Crystal record: Cu8Si (I4/mmm)

The starting structure is a calculated one from the Alexandria database (agm003268343).

Method
Structure relaxed by r2SCAN in our DFT code. Also run on that structure: the hybrid HSE06 (our DFT code). Relaxed separately: PBEsol (our DFT code) and the machine-learned potential PET-OMat-S.

Computing times, on virtual CPUs of a shared AMD EPYC server
Method | k-points | One run
r2SCAN (our DFT code) | 10×10×10 | 72 s on 1 CPU
r2SCAN (VASP) | 10×10×10 | not given
PBEsol (our DFT code) | 10×10×10 | 56 s on 1 CPU
r2SCAN (our DFT code, second run) | 10×10×10 | 1.7 min on 1 CPU
HSE06 (our DFT code) | 10×10×10 | 46 s on 16 CPUs
PET-OMat-S | n/a | under 1 s on 1 CPU
One run is the wall time to compute the 9-atom cell from scratch, at fixed geometry with those k-points, plus any analysis of its bands, orbitals and charges, which differs between methods.

HSE06 tends to make a metal's bands too wide and its moments too large, so a GGA is often nearer to measurement. The density of states is a broadened average over interpolated bands, and can be 20% or more from the value at the Fermi level itself.

Structure
The crystal is tetragonal (I4/mmm). Its primitive cell in POSCAR format:
Cu8Si
1.0
-3.7686 3.7686 1.8243
3.7686 -3.7686 1.8243
3.7686 3.7686 -1.8243
Si Cu
1 8
Direct
0 0 0
0.335 0.335 0.67
0.665 0.665 0.33
0.335 0.665 0
0.665 0.335 0
0 0.332 0.332
0 0.668 0.668
0.332 0 0.332
0.668 0 0.668

Properties
Formation energy (eV/atom): r2SCAN gives −0.030, PBEsol gives −0.056, PET-OMat-S gives −0.028
Volume per atom (Å³): r2SCAN gives 11.52, PBEsol gives 11.40, PET-OMat-S gives 11.86
Bulk modulus (GPa): PBEsol gives 169, PET-OMat-S gives 144
Density of states at E_F (states/eV per atom): r2SCAN gives 0.27, HSE06 gives 0.21, PBEsol gives 0.29
Shear modulus (GPa): PBEsol gives 53, PET-OMat-S gives 49
Debye temperature from elasticity (K): PBEsol gives 368, PET-OMat-S gives 357
Highest phonon at Γ (cm⁻¹): PBEsol gives 279, PET-OMat-S gives 259

It has no band gap in r2SCAN. It has none in HSE06 either.

Stability
At 0 K, PBEsol finds no imaginary vibration at the zone centre.